Relaxed structures: SiGe

The amount of S in SiGe was varied, by putting it in place of one Ge atom (site 1 of 5) in cells of 20 and 10 atoms. In each cell the atoms and the lattice relaxed.

SiGe (Imm2), relaxed in r2SCAN (VASP):
{"group": "Imm2", "cell": {"a": 3.929, "b": 3.932, "c": 27.712}, "sites": [["Ge", "2a", 0, 0, 0.1006], ["Ge", "2a", 0, 0, 0.3004], ["Ge", "2a", 0, 0, 0.7004], ["Ge", "2a", 0, 0, 0.9003], ["Ge", "2b", 0, 0.5, 0.5483], ["Si", "2a", 0, 0, 0.4984], ["Si", "2b", 0, 0.5, 0.1503], ["Si", "2b", 0, 0.5, 0.3504], ["Si", "2b", 0, 0.5, 0.7504], ["Si", "2b", 0, 0.5, 0.9506]]}

S substituting for Ge (site 1 of 5) in SiGe (Imm2), 10% S, relaxed in PBEsol (VASP):
20
Lattice="3.8716 3.8899 0 -3.8719 3.8901 0 -1.9359 1.9451 14.3865" pbc="T T T"
Si -1.936 1.945 0.195
Si -1.936 5.835 0.187
Si -2.025 3.894 1.525
Si 2.025 3.886 1.525
Ge 0 3.89 2.844
Ge -3.872 3.89 3.022
Si -0.01 1.987 4.319
Si 0.01 5.793 4.319
Ge -1.936 1.945 5.736
Ge -1.936 5.835 5.692
Si -1.952 3.914 7.104
Si -1.92 7.757 7.104
Ge -3.872 3.89 8.515
Ge 0 3.89 8.485
Si -3.973 5.842 9.882
Si 0.101 5.828 9.882
S -1.936 1.945 11.106
Ge -1.936 5.835 11.273
Ge -1.938 4.564 13.383
Ge -1.934 7.106 13.383

S substituting for Ge (site 1 of 5) in SiGe (Imm2), 10% S, relaxed in r2SCAN (VASP):
20
Lattice="3.8804 3.9008 0 -3.881 3.9014 0 -1.9405 1.9507 14.4449" pbc="T T T"
Si -1.941 1.951 0.201
Si -1.941 5.852 0.195
Si -2.029 3.904 1.536
Si 2.029 3.898 1.536
Ge 0 3.901 2.867
Ge -3.881 3.901 3.029
Si -0.007 1.987 4.337
Si 0.006 5.815 4.337
Ge -1.941 5.852 5.721
Ge -1.941 1.951 5.753
Si -1.954 3.919 7.13
Si -1.928 7.784 7.13
Ge -3.881 3.901 8.541
Ge 0 3.901 8.519
Si 0.091 5.847 9.916
Si -3.973 5.857 9.916
S -1.941 1.951 11.114
Ge -1.941 5.852 11.332
Ge -1.943 4.584 13.448
Ge -1.939 7.119 13.448

S substituting for Ge (site 1 of 5) in SiGe (Imm2), 20% S, relaxed in PBEsol (VASP):
10
Lattice="0 4.0776 0 4.0777 0 0 -2.0388 -2.0388 -12.4574" pbc="T T T"
Si 0 2.039 -11.386
Ge 2.039 2.039 -10.057
Si 2.039 0 -8.729
Ge 0 0 -7.4
Si 0 2.039 -6.075
Ge 2.039 2.039 -4.751
Si 2.039 0 -3.462
S 0 0 -2.537
Ge 0 2.039 -1.47
Si 2.039 2.039 -0.19

S substituting for Ge (site 1 of 5) in SiGe (Imm2), 20% S, relaxed in r2SCAN (VASP):
10
Lattice="0 4.0745 0 4.0711 0 0 -2.0355 -2.0373 -12.6336" pbc="T T T"
Si 0 2.037 -11.54
Ge 2.036 2.037 -10.193
Si 2.036 0 -8.852
Ge 0 0 -7.509
Si 0 2.037 -6.169
Ge 2.036 2.037 -4.83
Si 2.036 0 -3.522
S 0 0 -2.577
Ge 0 2.037 -1.482
Si 2.036 2.037 -0.178
